Relaxed structures: K2PtC2

The outermost plane of K on both faces of a (11-20) film of K2PtC2 was replaced by Na, Rb or Cs. The film has 20 atoms in its cell. They relaxed, at the in-plane lattice that an earlier step gave it.

A (11-20) film of K2PtC2, about 10 Å thick (on the ordered crystal's own axes), relaxed in PBEsol (VASP):
20
Lattice="5.1813 0 0 0 8.8081 0 0 0 20.6417" pbc="T T F"
K 4.213 1.761 6.487
K 0.969 7.047 6.487
C 0.633 4.354 6.782
Pt 2.591 4.404 6.78
C 4.548 4.454 6.782
C 0.636 0.01 8.774
Pt 2.591 0 8.755
C 4.546 8.798 8.774
K 1.227 2.957 9.236
K 3.954 5.851 9.236
K 3.954 1.447 11.406
K 1.227 7.361 11.406
C 0.636 4.414 11.868
Pt 2.591 4.404 11.886
C 4.546 4.394 11.868
Pt 2.591 0 13.862
C 4.548 0.05 13.859
C 0.633 8.758 13.859
K 0.969 2.643 14.155
K 4.213 6.165 14.155

A (11-20) film of K2PtC2, about 10 Å thick (on the ordered crystal's own axes), with Na for the outermost K, relaxed in PBEsol (VASP):
20
Lattice="5.1813 0 0 0 8.8081 0 0 0 20.6795" pbc="T T F"
Na 4.17 1.944 6.903
Na 1.011 6.864 6.903
C 0.635 4.381 6.98
Pt 2.591 4.404 6.983
C 4.546 4.427 6.98
C 0.637 0.009 8.635
Pt 2.591 0 8.633
C 4.545 8.8 8.635
K 1.247 2.946 9.368
K 3.935 5.862 9.368
K 3.935 1.458 11.312
K 1.247 7.35 11.312
C 0.637 4.413 12.044
Pt 2.591 4.404 12.047
C 4.545 4.396 12.044
Pt 2.591 0 13.697
C 4.546 0.023 13.699
C 0.635 8.785 13.699
Na 1.011 2.46 13.776
Na 4.17 6.348 13.776

A (11-20) film of K2PtC2, about 10 Å thick (on the ordered crystal's own axes), with Rb for the outermost K, relaxed in PBEsol (VASP):
20
Lattice="5.1813 0 0 0 8.8081 0 0 0 20.6795" pbc="T T F"
Rb 4.188 1.678 6.328
Rb 0.993 7.13 6.328
C 0.633 4.352 6.759
Pt 2.591 4.404 6.753
C 4.548 4.456 6.759
C 0.635 0.006 8.84
Pt 2.591 0 8.818
C 4.546 8.802 8.84
K 1.212 2.95 9.224
K 3.97 5.858 9.224
K 3.97 1.454 11.455
K 1.212 7.354 11.455
C 0.635 4.41 11.839
C 4.546 4.398 11.839
Pt 2.591 4.404 11.862
Pt 2.591 0 13.927
C 4.548 0.052 13.92
C 0.633 8.756 13.92
Rb 0.993 2.726 14.352
Rb 4.188 6.082 14.352

A (11-20) film of K2PtC2, about 10 Å thick (on the ordered crystal's own axes), with Cs for the outermost K, relaxed in PBEsol (VASP):
20
Lattice="5.1813 0 0 0 8.8081 0 0 0 20.6795" pbc="T T F"
Cs 4.054 1.604 6.122
Cs 1.127 7.205 6.122
Pt 2.591 4.404 6.742
C 0.632 4.351 6.75
C 4.549 4.457 6.75
Pt 2.591 0 8.847
C 0.635 0 8.868
C 4.546 0 8.868
K 1.182 2.934 9.21
K 3.999 5.874 9.21
K 3.999 1.47 11.469
K 1.182 7.338 11.469
C 0.635 4.405 11.812
Pt 2.591 4.404 11.832
C 4.546 4.404 11.812
Pt 2.591 0 13.937
C 4.549 0.053 13.929
C 0.632 8.755 13.929
Cs 1.127 2.801 14.557
Cs 4.054 6.008 14.557
